Relaxed structures: ZrTaSi

Shear strain was applied to ZrTaSi between [001] and [100]. The strain is the decrease of the right angle between them, in hundredths of a radian. Indices refer to the conventional cell of the ordered crystal (I4/mmm). Only the atoms relaxed in the strained cells.

ZrTaSi (I4/mmm), relaxed in SG4 (VASP):
{"group": "I4/mmm", "cell": {"a": 3.818, "c": 14.636}, "sites": [["Si", "4e", 0, 0, 0.3673], ["Ta", "4c", 0, 0.5, 0], ["Zr", "4e", 0, 0, 0.1776]]}

ZrTaSi (I4/mmm), relaxed in LDA (GPAW):
{"group": "I4/mmm", "cell": {"a": 3.782, "c": 14.529}, "sites": [["Si", "4e", 0, 0, 0.3666], ["Ta", "4c", 0, 0.5, 0], ["Zr", "4e", 0, 0, 0.1775]]}

ZrTaSi (I4/mmm), relaxed in r2SCAN+D3(BJ) (our DFT code):
{"group": "I4/mmm", "cell": {"a": 3.824, "c": 14.666}, "sites": [["Si", "4e", 0, 0, 0.3676], ["Ta", "4c", 0, 0.5, 0], ["Zr", "4e", 0, 0, 0.1776]]}

ZrTaSi (I4/mmm), relaxed in HSE06 (our DFT code):
{"group": "I4/mmm", "cell": {"a": 3.836, "c": 14.72}, "sites": [["Si", "4e", 0, 0, 0.3679], ["Ta", "4c", 0, 0.5, 0], ["Zr", "4e", 0, 0, 0.178]]}

ZrTaSi (I4/mmm), relaxed in HSE12 (our DFT code):
{"group": "I4/mmm", "cell": {"a": 3.834, "c": 14.712}, "sites": [["Si", "4e", 0, 0, 0.3681], ["Ta", "4c", 0, 0.5, 0], ["Zr", "4e", 0, 0, 0.178]]}

ZrTaSi (I4/mmm), relaxed in optB88-vdW (CP2K):
{"group": "I4/mmm", "cell": {"a": 3.852, "c": 14.766}, "sites": [["Si", "4e", 0, 0, 0.3664], ["Ta", "4c", 0, 0.5, 0], ["Zr", "4e", 0, 0, 0.1775]]}

ZrTaSi (I4/mmm), +1.5% shear strain between [001] and [100], relaxed in r2SCAN (our DFT code):
{"group": "C2/m", "cell": {"a": 15.173, "b": 3.844, "c": 3.844, "beta": 103.82}, "sites": [["Si", "4i", 0.1322, 0.5, 0.6297], ["Ta", "2b", 0, 0.5, 0], ["Ta", "2c", 0, 0, 0.5], ["Zr", "4i", 0.1774, 0, 0.1746]]}

ZrTaSi (I4/mmm), +1.5% shear strain between [001] and [100], relaxed in PBEsol (our DFT code):
{"group": "C2/m", "cell": {"a": 15.063, "b": 3.814, "c": 3.814, "beta": 103.81}, "sites": [["Si", "4i", 0.133, 0.5, 0.6302], ["Ta", "2b", 0, 0.5, 0], ["Ta", "2c", 0, 0, 0.5], ["Zr", "4i", 0.1775, 0, 0.1744]]}

ZrTaSi (I4/mmm), +1.5% shear strain between [001] and [100], relaxed in SG4 (VASP):
{"group": "C2/m", "cell": {"a": 15.071, "b": 3.818, "c": 3.818, "beta": 103.82}, "sites": [["Si", "4i", 0.1328, 0.5, 0.63], ["Ta", "2b", 0, 0.5, 0], ["Ta", "2c", 0, 0, 0.5], ["Zr", "4i", 0.1776, 0, 0.1745]]}

ZrTaSi (I4/mmm), +1.5% shear strain between [001] and [100], relaxed in HSE06 (our DFT code):
{"group": "C2/m", "cell": {"a": 15.157, "b": 3.836, "c": 3.836, "beta": 103.8}, "sites": [["Si", "4i", 0.1321, 0.5, 0.6297], ["Ta", "2b", 0, 0.5, 0], ["Ta", "2c", 0, 0, 0.5], ["Zr", "4i", 0.178, 0, 0.1753]]}

ZrTaSi (I4/mmm), +1.5% shear strain between [001] and [100], relaxed in HSE12 (our DFT code):
{"group": "C2/m", "cell": {"a": 15.148, "b": 3.834, "c": 3.834, "beta": 103.8}, "sites": [["Si", "4i", 0.1319, 0.5, 0.6294], ["Ta", "2b", 0, 0.5, 0], ["Ta", "2c", 0, 0, 0.5], ["Zr", "4i", 0.178, 0, 0.1753]]}

ZrTaSi (I4/mmm), +3% shear strain between [001] and [100], relaxed in r2SCAN (our DFT code):
{"group": "C2/m", "cell": {"a": 15.118, "b": 3.844, "c": 3.845, "beta": 103.01}, "sites": [["Si", "4i", 0.1322, 0.5, 0.6272], ["Ta", "2b", 0, 0.5, 0], ["Ta", "2c", 0, 0, 0.5], ["Zr", "4i", 0.1774, 0, 0.1718]]}

ZrTaSi (I4/mmm), +3% shear strain between [001] and [100], relaxed in PBEsol (our DFT code):
{"group": "C2/m", "cell": {"a": 15.009, "b": 3.814, "c": 3.814, "beta": 103.0}, "sites": [["Si", "4i", 0.133, 0.5, 0.6276], ["Ta", "2b", 0, 0.5, 0], ["Ta", "2c", 0, 0, 0.5], ["Zr", "4i", 0.1775, 0, 0.1711]]}

ZrTaSi (I4/mmm), +3% shear strain between [001] and [100], relaxed in SG4 (VASP):
{"group": "C2/m", "cell": {"a": 15.016, "b": 3.818, "c": 3.819, "beta": 103.01}, "sites": [["Si", "4i", 0.1328, 0.5, 0.6274], ["Ta", "2b", 0, 0.5, 0], ["Ta", "2c", 0, 0, 0.5], ["Zr", "4i", 0.1775, 0, 0.1713]]}

ZrTaSi (I4/mmm), +3% shear strain between [001] and [100], relaxed in HSE06 (our DFT code):
{"group": "C2/m", "cell": {"a": 15.102, "b": 3.836, "c": 3.837, "beta": 102.99}, "sites": [["Si", "4i", 0.1322, 0.5, 0.6272], ["Ta", "2b", 0, 0.5, 0], ["Ta", "2c", 0, 0, 0.5], ["Zr", "4i", 0.1779, 0, 0.1725]]}

ZrTaSi (I4/mmm), +3% shear strain between [001] and [100], relaxed in HSE12 (our DFT code):
{"group": "C2/m", "cell": {"a": 15.093, "b": 3.834, "c": 3.834, "beta": 102.99}, "sites": [["Si", "4i", 0.132, 0.5, 0.6269], ["Ta", "2b", 0, 0.5, 0], ["Ta", "2c", 0, 0, 0.5], ["Zr", "4i", 0.178, 0, 0.1726]]}

ZrTaSi (I4/mmm), +4.5% shear strain between [001] and [100], relaxed in r2SCAN (our DFT code):
{"group": "C2/m", "cell": {"a": 15.064, "b": 3.844, "c": 3.845, "beta": 102.2}, "sites": [["Si", "4i", 0.1323, 0.5, 0.6247], ["Ta", "2b", 0, 0.5, 0], ["Ta", "2c", 0, 0, 0.5], ["Zr", "4i", 0.1773, 0, 0.1689]]}

ZrTaSi (I4/mmm), +4.5% shear strain between [001] and [100], relaxed in PBEsol (our DFT code):
{"group": "C2/m", "cell": {"a": 14.955, "b": 3.814, "c": 3.815, "beta": 102.19}, "sites": [["Si", "4i", 0.1331, 0.5, 0.6249], ["Ta", "2b", 0, 0.5, 0], ["Ta", "2c", 0, 0, 0.5], ["Zr", "4i", 0.1774, 0, 0.1679]]}

ZrTaSi (I4/mmm), +4.5% shear strain between [001] and [100], relaxed in SG4 (VASP):
{"group": "C2/m", "cell": {"a": 14.963, "b": 3.818, "c": 3.819, "beta": 102.2}, "sites": [["Si", "4i", 0.1329, 0.5, 0.6248], ["Ta", "2b", 0, 0.5, 0], ["Ta", "2c", 0, 0, 0.5], ["Zr", "4i", 0.1775, 0, 0.1681]]}

ZrTaSi (I4/mmm), +4.5% shear strain between [001] and [100], relaxed in LDA (GPAW):
{"group": "C2/m", "cell": {"a": 14.851, "b": 3.782, "c": 3.783, "beta": 102.17}, "sites": [["Si", "4i", 0.1336, 0.5, 0.6252], ["Ta", "2b", 0, 0.5, 0], ["Ta", "2c", 0, 0, 0.5], ["Zr", "4i", 0.1774, 0, 0.1674]]}

ZrTaSi (I4/mmm), +4.5% shear strain between [001] and [100], relaxed in r2SCAN+D3(BJ) (our DFT code):
{"group": "C2/m", "cell": {"a": 14.993, "b": 3.824, "c": 3.825, "beta": 102.19}, "sites": [["Si", "4i", 0.1326, 0.5, 0.6249], ["Ta", "2b", 0, 0.5, 0], ["Ta", "2c", 0, 0, 0.5], ["Zr", "4i", 0.1775, 0, 0.1688]]}

ZrTaSi (I4/mmm), +4.5% shear strain between [001] and [100], relaxed in HSE06 (our DFT code):
{"group": "C2/m", "cell": {"a": 15.048, "b": 3.836, "c": 3.837, "beta": 102.18}, "sites": [["Si", "4i", 0.1323, 0.5, 0.6247], ["Ta", "2b", 0, 0.5, 0], ["Ta", "2c", 0, 0, 0.5], ["Zr", "4i", 0.1779, 0, 0.1697]]}

ZrTaSi (I4/mmm), +4.5% shear strain between [001] and [100], relaxed in HSE12 (our DFT code):
{"group": "C2/m", "cell": {"a": 15.039, "b": 3.834, "c": 3.835, "beta": 102.18}, "sites": [["Si", "4i", 0.1321, 0.5, 0.6245], ["Ta", "2b", 0, 0.5, 0], ["Ta", "2c", 0, 0, 0.5], ["Zr", "4i", 0.178, 0, 0.1698]]}

ZrTaSi (I4/mmm), +4.5% shear strain between [001] and [100], relaxed in optB88-vdW (CP2K):
{"group": "C2/m", "cell": {"a": 15.096, "b": 3.852, "c": 3.853, "beta": 102.19}, "sites": [["Si", "4i", 0.1337, 0.5, 0.6262], ["Ta", "2b", 0, 0.5, 0], ["Ta", "2c", 0, 0, 0.5], ["Zr", "4i", 0.1775, 0, 0.1684]]}
